Computed properties of CsRbCdZnF6 (F-43m)

CsRbCdZnF6 was derived from Rb2CdZnF6 (Fm-3m) by replacing 50% of the Rb by Cs in an ordered pattern.

How was it computed?
Our DFT code relaxed the cell in HSE06, with our DFT code's soft PAW datasets, plane waves to 420 eV, Gaussian smearing of 0.02 eV. A copy was also relaxed with r2SCAN (our DFT code) and the machine-learned potential PET-MAD-S 1.6.

Computing times, on virtual CPUs of a shared AMD EPYC server
Method | k-points | One run
HSE06 (our DFT code) | 5×5×5 | 66 s on 2 CPUs
r2SCAN (our DFT code) | 5×5×5 | 32 s on 1 CPU
MS2 (GPAW) | 5×5×5 | not given
CAM-B3LYP (our DFT code) | 3×3×3 | 56 s on 1 CPU
HSE06+BSE (VASP) | 5×5×5 | not given
PET-MAD-S 1.6 | n/a | under 1 s on 1 CPU
One run is the wall time to compute the 10-atom cell from scratch, at fixed geometry with those k-points, plus any analysis of its bands, orbitals and charges, which differs between methods. Semilocal runs correct the energies, forces and stresses of CAM-B3LYP (our DFT code) for a coarse k-mesh, and a single run's time leaves them out. The time of a method with +BSE in its name includes its semilocal bands and screening, but not the run whose gap it borrows.

Where are the atoms?
The crystal is cubic (F-43m). Its primitive cell in fractional coordinates:
a, b, c = 6.121, 6.121, 6.121 Å; α, β, γ = 60°, 60°, 60°
F 0.7393 0.2607 0.2607
F 0.2607 0.7393 0.7393
F 0.2607 0.7393 0.2607
F 0.7393 0.2607 0.7393
F 0.2607 0.2607 0.7393
F 0.7393 0.7393 0.2607
Zn 0.5 0.5 0.5
Cs 0.25 0.25 0.25
Rb 0.75 0.75 0.75
Cd 0 0 0

Zn has 6 F at 2.07 Å; Cd has 6 F at 2.26 Å.

What is known of its stability?
At 0 K, HSE06 finds no imaginary vibration at the zone centre.

What does the calculation predict?
Property | HSE06 | r2SCAN | PET-MAD-S 1.6
Band gap (eV) | 5.67 | 4.22 | n/a
Formation energy (eV/atom) | −2.610 | −2.761 | −2.787
Volume per atom (Å³) | 16.21 | 15.87 | 15.85
Bulk modulus (GPa) | n/a | n/a | 70
Harmonic-mean electron mass (m_e) | n/a | 0.440 | n/a
Shear modulus (GPa) | n/a | n/a | 32

In HSE06 the gap is direct. CAM-B3LYP typically makes a semiconductor's gap 2.5 eV too wide. The hybrid CAM-B3LYP in our DFT code disagrees on the band gap, giving 8.86 eV. Excitons were added by the Bethe-Salpeter equation (HSE06+BSE, in VASP), on PBEsol bands moved rigidly to the gap of HSE06. In tests, such excitons' binding energies lay up to 35% above those of published calculations. The ions are held still. In a polar crystal their screening weakens the real binding, at times severalfold if it is well under 1 eV. The equation's k-mesh and limited bands can put its refractive index 5% off, or 10% near the absorption edge. HSE06's gap is often 1 to 3 eV too narrow in a wide-gap crystal, and about 1 eV in a thin film, which puts the excitons too low by as much, and an index up to 15% too high. In HSE06+BSE, the lowest direct exciton's binding energy is 0.88 eV and the mean refractive index at 589 nm is 1.63. The binding energy counts from the smallest direct gap, and that exciton is dark or weak.